Computed properties of PtCoNiAl (P4mm)

PtCoNiAl was built from TiCoNiAl (P4mm; itself made from NiAl by substitution) by replacing Ti by Pt.

The geometry is from PBE (VASP, 450 eV cutoff) under symmetry constraints. Single-point runs followed with r2SCAN (VASP).

Computing times, on virtual CPUs of a shared server
Method | k-points | One run
PBE (VASP) | 13×13×7 | 2 min on 1 CPU
r2SCAN (VASP) | 13×13×7 | 11 min on 2 CPUs
One run is the wall time to compute the 4-atom cell from scratch, at fixed geometry with those k-points, plus any analysis of its bands, orbitals and charges, which differs between methods.

A machine-learned potential finds that this structure, once disturbed, distorts and gains at least 28 meV per atom. The plasma energy is the unscreened one, from the bands' slopes on the Fermi surface, which was sampled on a fine grid of its own, and not on the k-mesh. It is not the plasmon's energy, which is shifted by transitions between bands. Among metals that have been measured, Drude fits to optical data mostly come within 10% of such values for simple and noble metals. They are up to about 40% lower for transition metals and their compounds, and lower still for strongly correlated ones. The mean over directions is a root mean square. Spin-orbit coupling can matter with Pt: in tests on metals with 5d elements, it lowered the plasma energy by 5% typically and 17% at most. Bulk PtCoNiAl was computed with parallel spins. At its relaxed geometry under PBE, the lower of two antiparallel starts ends within 15 meV per magnetic atom, so the true order is left open.

The crystal is tetragonal (P4mm). Its primitive cell in POSCAR format:
PtCoNiAl
1.0
2.7972 0 0
0 2.7972 0
0 0 6.4495
Al Pt Co Ni
1 1 1 1
Direct
0.5 0.5 0.7474
0.5 0.5 0.2464
0 0 0.9816
0 0 0.5247

Property | PBE | r2SCAN
Formation energy (eV/atom) | −0.325 | n/a
Spin moment per atom (μB) | 0.34 | 0.41
Volume per atom (Å³) | 12.62 | n/a
Drude plasma energy (mean over directions), in eV | 4.38 | n/a

It has no band gap in PBE, and the states at the Fermi level are mainly Co d and Ni d. The machine-learned potential SevenNet-0 has no result, as it relaxes the parent to another structure. The force field EAM has no result, as it relaxes the parent to another structure.